Relaxed structures: ScInN2

In ScInN2, one N atom in 16 (next to 1 In and 3 Sc) was replaced by C, O or S. All runs used one cell of 32 atoms, in which the atoms and the lattice relaxed.

C substituting for N (next to 1 In and 3 Sc) in ScInN2 (Pmn21), 1 in 16, spin-polarized, relaxed in r2SCAN:
32
Lattice="4.9542 6.9775 0 4.9159 -6.9505 0 4.935 0.0135 -7.0367" pbc="T T T"
Sc 7.403 -2.615 -5.305
N 6.229 -0.881 -5.271
N 11.139 -0.875 -5.27
In 7.415 0.92 -5.271
In 12.337 0.935 -5.284
N 6.123 2.673 -5.25
N 11.057 2.702 -5.29
Sc 7.384 4.341 -5.167
N 8.589 -2.655 -3.564
In 4.927 -0.892 -3.533
In 9.862 -0.879 -3.504
N 3.742 0.916 -3.529
N 8.677 0.93 -3.508
Sc 4.946 2.626 -3.51
Sc 9.882 2.64 -3.527
N 8.608 4.309 -3.473
Sc 7.365 -2.623 -1.869
N 6.104 -4.291 -1.786
N 6.204 -0.889 -1.767
In 2.48 0.907 -1.766
In 7.402 0.921 -1.753
N 6.249 6.083 -1.766
N 6.122 2.688 -1.747
Sc 7.422 4.349 -1.732
Sc 4.961 -4.313 0
N 3.666 -2.665 0
In 4.943 -0.903 0
N 3.751 0.907 0
N 8.681 0.977 0
Sc 4.937 2.618 0
C 3.642 4.372 0
In 4.968 6.117 0

C substituting for N (next to 1 In and 3 Sc) in ScInN2 (Pmn21), 1 in 16, spin-polarized, relaxed in PBEsol:
32
Lattice="4.9295 6.9444 0 4.8898 -6.9164 0 4.9096 0.014 -7.0088" pbc="T T T"
Sc 7.364 -2.605 -5.284
N 6.201 -0.877 -5.252
In 7.379 0.922 -5.25
In 12.274 0.937 -5.263
N 10.995 2.697 -5.268
N 11.087 -0.871 -5.249
N 6.087 2.665 -5.23
Sc 7.348 4.317 -5.149
N 8.541 -2.646 -3.55
In 4.903 -0.892 -3.52
In 9.813 -0.878 -3.489
N 3.728 0.914 -3.515
N 8.637 0.928 -3.494
Sc 4.922 2.618 -3.495
Sc 9.832 2.632 -3.514
N 8.56 4.284 -3.459
Sc 7.328 -2.614 -1.86
N 6.067 -4.265 -1.779
N 6.177 -0.885 -1.76
In 2.469 0.908 -1.758
N 6.221 6.053 -1.757
In 7.364 0.923 -1.746
N 6.085 2.683 -1.741
Sc 7.384 4.325 -1.725
Sc 4.938 -4.288 0
N 3.642 -2.659 0
In 4.92 -0.905 0
N 3.737 0.903 0
N 8.64 0.975 0
Sc 4.908 2.614 0
C 3.614 4.349 0
In 4.938 6.076 0

O substituting for N (next to 1 In and 3 Sc) in ScInN2 (Pmn21), 1 in 16, relaxed in r2SCAN:
32
Lattice="4.9438 6.948 0 4.9432 -6.9476 0 4.9435 0.0002 -7.0292" pbc="T T T"
Sc 7.424 -2.641 -5.272
N 6.225 -0.923 -5.261
N 11.17 -0.933 -5.278
In 7.424 0.902 -5.26
In 12.349 0.892 -5.267
N 6.14 2.691 -5.279
N 11.051 2.671 -5.285
Sc 7.418 4.321 -5.258
N 8.587 -2.686 -3.499
In 4.934 -0.904 -3.509
In 9.877 -0.904 -3.52
N 3.756 0.914 -3.522
N 8.699 0.914 -3.507
Sc 4.955 2.623 -3.52
Sc 9.899 2.624 -3.509
N 8.588 4.262 -3.53
Sc 7.418 -2.626 -1.771
N 6.226 -0.933 -1.751
In 2.48 0.902 -1.769
In 7.406 0.892 -1.762
Sc 7.425 4.307 -1.757
N 6.225 6.024 -1.768
N 6.139 -4.257 -1.75
N 6.108 2.67 -1.744
Sc 4.95 -4.305 0
N 3.646 -2.675 0
In 4.929 -0.9 0
N 3.757 0.933 0
N 8.682 0.918 0
Sc 4.964 2.618 0
O 3.648 4.262 0
In 5.016 6.146 0

O substituting for N (next to 1 In and 3 Sc) in ScInN2 (Pmn21), 1 in 16, relaxed in PBEsol:
32
Lattice="4.9179 6.913 0 4.9193 -6.9139 0 4.9186 -0.0005 -7.0026" pbc="T T T"
Sc 7.388 -2.634 -5.251
N 11.116 -0.932 -5.258
N 6.103 2.682 -5.26
N 10.99 2.66 -5.265
N 6.198 -0.923 -5.24
In 7.387 0.902 -5.24
In 12.287 0.891 -5.246
Sc 7.383 4.295 -5.241
N 8.539 -2.68 -3.486
In 4.91 -0.906 -3.495
In 9.828 -0.906 -3.508
N 3.74 0.911 -3.509
N 8.659 0.91 -3.494
Sc 4.931 2.614 -3.507
Sc 9.85 2.613 -3.495
N 8.539 4.233 -3.517
Sc 7.384 -2.618 -1.762
In 2.469 0.902 -1.762
In 7.368 0.891 -1.756
Sc 7.388 4.28 -1.752
N 6.198 5.991 -1.763
N 6.104 -4.232 -1.743
N 6.198 -0.932 -1.744
N 6.071 2.66 -1.738
Sc 4.926 -4.281 0
N 3.622 -2.668 0
In 4.904 -0.901 0
N 3.741 0.93 0
N 8.64 0.915 0
Sc 4.938 2.612 0
O 3.625 4.237 0
In 4.994 6.115 0

S substituting for N (next to 1 In and 3 Sc) in ScInN2 (Pmn21), 1 in 16, relaxed in r2SCAN:
32
Lattice="5.0128 7.0251 0 4.9912 -7.0098 0 5.002 0.0077 -7.1005" pbc="T T T"
Sc 7.501 -2.654 -5.359
N 6.337 -0.893 -5.282
N 11.251 -0.886 -5.298
In 7.528 0.939 -5.304
In 12.526 0.894 -5.314
N 6.166 2.69 -5.283
N 11.234 2.685 -5.305
Sc 7.34 4.38 -5.068
N 8.676 -2.694 -3.611
In 4.966 -0.903 -3.573
N 3.798 0.921 -3.561
Sc 9.986 2.652 -3.57
In 9.969 -0.895 -3.527
N 8.8 0.929 -3.54
Sc 4.984 2.644 -3.53
N 8.686 4.323 -3.489
Sc 7.329 -2.638 -2.032
N 6.155 -4.328 -1.817
N 6.249 -0.894 -1.802
In 2.526 0.932 -1.796
In 7.524 0.886 -1.786
N 6.232 2.677 -1.796
N 6.348 6.125 -1.819
Sc 7.512 4.363 -1.741
Sc 5.02 -4.314 0
N 3.698 -2.692 0
In 5 -0.934 0
N 3.789 0.882 0
N 8.793 1.014 0
Sc 5.214 2.384 0
S 3.754 4.387 0
In 5.241 6.427 0

S substituting for N (next to 1 In and 3 Sc) in ScInN2 (Pmn21), 1 in 16, relaxed in PBEsol:
32
Lattice="4.9904 6.9891 0 4.9649 -6.971 0 4.9776 0.0091 -7.0707" pbc="T T T"
Sc 7.464 -2.642 -5.338
N 6.311 -0.889 -5.259
N 11.2 -0.879 -5.278
In 7.493 0.941 -5.281
In 12.466 0.897 -5.293
N 6.131 2.68 -5.262
N 11.174 2.681 -5.282
Sc 7.306 4.353 -5.045
N 8.63 -2.681 -3.598
In 4.944 -0.901 -3.558
Sc 9.939 2.645 -3.556
In 9.922 -0.892 -3.513
N 3.784 0.92 -3.547
N 8.761 0.929 -3.523
Sc 4.961 2.636 -3.515
N 8.643 4.299 -3.473
Sc 7.293 -2.627 -2.026
N 6.118 -4.301 -1.809
N 6.223 -0.889 -1.792
In 2.515 0.932 -1.79
In 7.488 0.888 -1.778
N 6.197 2.672 -1.789
N 6.324 6.091 -1.812
Sc 7.477 4.338 -1.733
Sc 4.997 -4.286 0
N 3.675 -2.682 0
In 4.975 -0.932 0
N 3.771 0.881 0
N 8.752 1.016 0
Sc 5.19 2.376 0
S 3.729 4.359 0
In 5.216 6.387 0
